Relaxed structures: Pb2HfSnO6

In Pb2HfSnO6, every Pb atom was replaced by Ca, Sr or Ba. Each began in the structure of Pb2HfSnO6, and the atoms and the lattice relaxed within its symmetry.

Pb2HfSnO6 (Pmm2), unstable to distortion according to a learned potential, relaxed in PBEsol (VASP):
{"group": "Pmm2", "cell": {"a": 4.109, "b": 5.772, "c": 5.864}, "sites": [["Hf", "1c", 0.5, 0, 0.5132], ["O", "1a", 0, 0, 0.5476], ["O", "1b", 0, 0.5, 0.0564], ["O", "2h", 0.5, 0.2359, 0.79], ["O", "2h", 0.5, 0.2635, 0.2886], ["Pb", "1a", 0, 0, 0.9602], ["Pb", "1b", 0, 0.5, 0.4631], ["Sn", "1d", 0.5, 0.5, 0.0163]]}
